Relaxed structures: RuCuAl2

In RuCuAl2, every Al atom was replaced by Ti or Nb. Each began in the structure of RuCuAl2, and the atoms and the lattice relaxed within its symmetry.

RuCuAl2 (P4/mmm), relaxed in PBEsol (VASP):
{"group": "P4/mmm", "cell": {"a": 3.04, "c": 5.657}, "sites": [["Al", "2g", 0, 0, 0.2425], ["Cu", "1d", 0.5, 0.5, 0.5], ["Ru", "1c", 0.5, 0.5, 0]]}

RuCuAl2 (P4/mmm), relaxed in rev-vdW-DF2 (CP2K):
{"group": "P4/mmm", "cell": {"a": 3.067, "c": 5.705}, "sites": [["Al", "2g", 0, 0, 0.2418], ["Cu", "1d", 0.5, 0.5, 0.5], ["Ru", "1c", 0.5, 0.5, 0]]}

RuCuTi2 (P4/mmm), relaxed in PBEsol (VASP):
{"group": "P4/mmm", "cell": {"a": 3.054, "c": 6.021}, "sites": [["Cu", "1d", 0.5, 0.5, 0.5], ["Ru", "1c", 0.5, 0.5, 0], ["Ti", "2g", 0, 0, 0.2488]]}

RuCuTi2 (P4/mmm), relaxed in rev-vdW-DF2 (CP2K):
{"group": "P4/mmm", "cell": {"a": 3.075, "c": 6.094}, "sites": [["Cu", "1d", 0.5, 0.5, 0.5], ["Ru", "1c", 0.5, 0.5, 0], ["Ti", "2g", 0, 0, 0.2481]]}

RuCuNb2 (P4/mmm), unstable to distortion according to a learned potential, relaxed in rev-vdW-DF2 (CP2K):
{"group": "P4/mmm", "cell": {"a": 2.992, "c": 6.935}, "sites": [["Cu", "1d", 0.5, 0.5, 0.5], ["Nb", "2g", 0, 0, 0.2466], ["Ru", "1c", 0.5, 0.5, 0]]}

RuCuTi2 (P4/mmm), held on the lattice of RuCuAl2, relaxed in PBEsol (VASP):
{"group": "P4/mmm", "cell": {"a": 3.04, "c": 5.657}, "sites": [["Cu", "1d", 0.5, 0.5, 0.5], ["Ru", "1c", 0.5, 0.5, 0], ["Ti", "2g", 0, 0, 0.2528]]}

RuCuTi2 (P4/mmm), held on the lattice of RuCuAl2, relaxed in rev-vdW-DF2 (CP2K):
{"group": "P4/mmm", "cell": {"a": 3.068, "c": 5.704}, "sites": [["Cu", "1d", 0.5, 0.5, 0.5], ["Ru", "1c", 0.5, 0.5, 0], ["Ti", "2g", 0, 0, 0.2526]]}
